Relaxed structures: CoNiTe2

The amount of Sb in CoNiTe2 was varied, by putting it in place of one Te atom in cells of 36, 24 and 12 atoms. In each cell the atoms and the lattice relaxed.

CoNiTe2 (P-3m1), relaxed in PBE (Quantum ESPRESSO):
{"group": "P-3m1", "cell": {"a": 3.997, "c": 5.295}, "sites": [["Co", "1b", 0, 0, 0.5], ["Ni", "1a", 0, 0, 0], ["Te", "2d", "1/3", "2/3", 0.2608]]}

Sb substituting for Te in CoNiTe2 (P-3m1), 5.56% Sb, relaxed in PBE (Quantum ESPRESSO) (doubtful):
{"group": "R3m", "cell": {"a": 11.979, "c": 15.861}, "sites": [["Co", "9b", 0.2219, 0.4437, 0.9441], ["Co", "9b", 0.222, 0.111, 0.6113], ["Co", "9b", 0.2221, 0.4442, 0.6116], ["Ni", "9b", 0.218, 0.109, 0.1102], ["Ni", "9b", 0.2218, 0.4436, 0.1111], ["Ni", "9b", 0.2222, 0.4444, 0.4448], ["Sb", "3a", 0, 0, 0.0239], ["Te", "3a", 0, 0, 0.3572], ["Te", "3a", 0, 0, 0.6912], ["Te", "9b", 0.1106, 0.2211, 0.8657], ["Te", "9b", 0.1106, 0.2213, 0.1976], ["Te", "9b", 0.1109, 0.2218, 0.5307], ["Te", "18c", 0.0003, 0.3335, 0.6911]]}

Sb substituting for Te in CoNiTe2 (P-3m1), 8.33% Sb, relaxed in PBE (Quantum ESPRESSO):
{"group": "P31m", "cell": {"a": 6.917, "c": 10.556}, "sites": [["Co", "3c", 0, 0.3332, 0.7505], ["Co", "3c", 0, 0.3342, 0.249], ["Ni", "3c", 0, 0.3285, 0.0014], ["Ni", "3c", 0, 0.3324, 0.4993], ["Sb", "1a", 0, 0, 0.1307], ["Te", "1a", 0, 0, 0.6306], ["Te", "2b", "1/3", "2/3", 0.1298], ["Te", "2b", "1/3", "2/3", 0.6298], ["Te", "3c", 0, 0.6676, 0.8707], ["Te", "3c", 0, 0.6692, 0.3688]]}

Sb substituting for Te in CoNiTe2 (P-3m1), 16.7% Sb, relaxed in PBE (Quantum ESPRESSO):
{"group": "R3", "cell": {"a": 6.912, "c": 15.777}, "sites": [["Co", "9b", 0.0002, 0.6686, 0.5004], ["Ni", "9b", 0.0055, 0.6682, 0.9995], ["Sb", "3a", 0, 0, 0.2462], ["Te", "3a", 0, 0, 0.5806], ["Te", "3a", 0, 0, 0.9126], ["Te", "9b", 0.0009, 0.3318, 0.087]]}

Sb substituting for Te in CoNiTe2 (P-3m1), 16.7% Sb, relaxed in r2SCAN (GPAW):
{"group": "R3", "cell": {"a": 6.789, "c": 15.804}, "sites": [["Co", "9b", 0.0015, 0.6644, 0.5004], ["Ni", "9b", 0.0043, 0.6682, 0.3329], ["Sb", "3a", 0, 0, 0.5798], ["Te", "3a", 0, 0, 0.2458], ["Te", "3a", 0, 0, 0.9139], ["Te", "9b", 0.0013, 0.3362, 0.0869]]}
